Relaxed structures: CrAs

Films of CrAs with (010) faces were cut to different thicknesses. Each has the bulk's composition, and bare surfaces. The in-plane lattice was held at the bulk's, and all atoms relaxed.

CrAs (Pnma), spin-polarized, relaxed in PBE:
{"group": "Pnma", "cell": {"a": 5.664, "b": 3.577, "c": 6.273}, "sites": [["As", "4c", 0.2157, 0.25, 0.5806], ["Cr", "4c", 0.0014, 0.25, 0.2176]]}

The (010) surface of CrAs (Pnma), 3.6 Å film, spin-polarized, relaxed in PBE:
8
Lattice="6.2734 0 0 0 5.6659 0 0 0 14.7884" pbc="T T F"
As 3.137 1.416 6.167
As 0 4.249 6.167
Cr 1.568 0 7.394
Cr 4.705 0 7.394
Cr 1.568 2.833 7.394
Cr 4.705 2.833 7.394
As 0 1.417 8.621
As 3.137 4.249 8.621

The (010) surface of CrAs (Pnma), 5.4 Å film, spin-polarized, relaxed in PBE:
12
Lattice="6.2734 0 0 0 5.6659 0 0 0 16.5768" pbc="T T F"
As 3.577 1.288 6.45
As 5.833 4.12 6.45
Cr 1.446 0.003 6.628
Cr 1.691 2.836 6.628
As 0.443 1.527 8.288
Cr 4.574 2.789 8.288
As 2.693 4.36 8.288
Cr 4.836 5.622 8.288
Cr 1.446 0.003 9.948
Cr 1.691 2.836 9.948
As 3.577 1.288 10.127
As 5.833 4.12 10.127

The (010) surface of CrAs (Pnma), 7.2 Å film, spin-polarized, relaxed in PBE:
16
Lattice="6.2734 0 0 0 5.6659 0 0 0 18.3652" pbc="T T F"
As 3.518 1.417 6.281
As 5.892 4.25 6.281
Cr 1.569 0 6.805
Cr 1.568 2.833 6.805
Cr 4.705 0 8.01
Cr 4.705 2.833 8.01
As 0.482 1.416 8.445
As 2.655 4.249 8.445
As 3.618 1.417 9.92
As 5.792 4.25 9.92
Cr 1.569 0 10.355
Cr 1.568 2.833 10.355
Cr 4.705 0 11.56
Cr 4.706 2.833 11.56
As 0.381 1.416 12.084
As 2.755 4.249 12.084
